Relaxed structures: GeTe

Hydrostatic pressure was applied to GeTe. The atoms and the lattice relaxed at each pressure.

GeTe (Fm-3m), unstable to distortion according to a learned potential, relaxed in r2SCAN (our DFT code):
{"group": "Fm-3m", "cell": {"a": 5.977}, "sites": [["Ge", "4b", 0, 0, 0.5], ["Te", "4a", 0, 0, 0]]}

GeTe (Fm-3m), unstable to distortion according to a learned potential, relaxed in optB86b-vdW (VASP):
{"group": "Fm-3m", "cell": {"a": 5.996}, "sites": [["Ge", "4a", 0, 0, 0], ["Te", "4b", 0, 0, 0.5]]}

GeTe (Fm-3m), unstable to distortion according to a learned potential, relaxed in r2SCAN+SOC (our DFT code):
{"group": "Fm-3m", "cell": {"a": 5.979}, "sites": [["Ge", "4a", 0, 0, 0], ["Te", "4b", 0, 0, 0.5]]}

GeTe (Fm-3m), unstable to distortion according to a learned potential, relaxed in HSE06 (VASP):
{"group": "Fm-3m", "cell": {"a": 5.954}, "sites": [["Ge", "4a", 0, 0, 0], ["Te", "4b", 0, 0, 0.5]]}

GeTe (Fm-3m), unstable to distortion according to a learned potential, relaxed in HSEsol (VASP):
{"group": "Fm-3m", "cell": {"a": 5.902}, "sites": [["Ge", "4a", 0, 0, 0], ["Te", "4b", 0, 0, 0.5]]}

GeTe (Fm-3m), at 2 GPa, relaxed in r2SCAN (our DFT code):
{"group": "Fm-3m", "cell": {"a": 5.907}, "sites": [["Ge", "4b", 0, 0, 0.5], ["Te", "4a", 0, 0, 0]]}

GeTe (Fm-3m), at 2 GPa, relaxed in optB86b-vdW (VASP):
{"group": "Fm-3m", "cell": {"a": 5.925}, "sites": [["Ge", "4b", 0, 0, 0.5], ["Te", "4a", 0, 0, 0]]}

GeTe (Fm-3m), at 2 GPa, relaxed in r2SCAN+SOC (our DFT code):
{"group": "Fm-3m", "cell": {"a": 5.903}, "sites": [["Ge", "4b", 0, 0, 0.5], ["Te", "4a", 0, 0, 0]]}

GeTe (Fm-3m), at 2 GPa, relaxed in HSE06 (VASP):
{"group": "Fm-3m", "cell": {"a": 5.898}, "sites": [["Ge", "4b", 0, 0, 0.5], ["Te", "4a", 0, 0, 0]]}

GeTe (Fm-3m), at 2 GPa, relaxed in HSEsol (VASP) (doubtful: the result may have an error that comes from the set-up or the analysis):
{"group": "Fm-3m", "cell": {"a": 5.873}, "sites": [["Ge", "4b", 0, 0, 0.5], ["Te", "4a", 0, 0, 0]]}

GeTe (Fm-3m), at 4 GPa, relaxed in r2SCAN (our DFT code):
{"group": "Fm-3m", "cell": {"a": 5.842}, "sites": [["Ge", "4a", 0, 0, 0], ["Te", "4b", 0, 0, 0.5]]}

GeTe (Fm-3m), at 4 GPa, relaxed in optB86b-vdW (VASP):
{"group": "Fm-3m", "cell": {"a": 5.865}, "sites": [["Ge", "4a", 0, 0, 0], ["Te", "4b", 0, 0, 0.5]]}

GeTe (Fm-3m), at 4 GPa, relaxed in r2SCAN+SOC (our DFT code):
{"group": "Fm-3m", "cell": {"a": 5.844}, "sites": [["Ge", "4a", 0, 0, 0], ["Te", "4b", 0, 0, 0.5]]}

GeTe (Fm-3m), at 4 GPa, relaxed in HSE06 (VASP) (doubtful: the result may have an error that comes from the set-up or the analysis):
{"group": "Fm-3m", "cell": {"a": 5.868}, "sites": [["Ge", "4b", 0, 0, 0.5], ["Te", "4a", 0, 0, 0]]}

GeTe (Fm-3m), at 4 GPa, relaxed in HSEsol (VASP) (doubtful: the result may have an error that comes from the set-up or the analysis):
{"group": "Fm-3m", "cell": {"a": 5.82}, "sites": [["Ge", "4a", 0, 0, 0], ["Te", "4b", 0, 0, 0.5]]}

GeTe (Fm-3m), at 8 GPa, relaxed in r2SCAN (our DFT code):
{"group": "Fm-3m", "cell": {"a": 5.739}, "sites": [["Ge", "4a", 0, 0, 0], ["Te", "4b", 0, 0, 0.5]]}

GeTe (Fm-3m), at 8 GPa, relaxed in PBEsol (Quantum ESPRESSO):
{"group": "Fm-3m", "cell": {"a": 5.689}, "sites": [["Ge", "4b", 0, 0, 0.5], ["Te", "4a", 0, 0, 0]]}

GeTe (Fm-3m), at 8 GPa, relaxed in optB86b-vdW (VASP):
{"group": "Fm-3m", "cell": {"a": 5.76}, "sites": [["Ge", "4a", 0, 0, 0], ["Te", "4b", 0, 0, 0.5]]}

GeTe (Fm-3m), at 8 GPa, relaxed in r2SCAN+SOC (our DFT code):
{"group": "Fm-3m", "cell": {"a": 5.74}, "sites": [["Ge", "4b", 0, 0, 0.5], ["Te", "4a", 0, 0, 0]]}
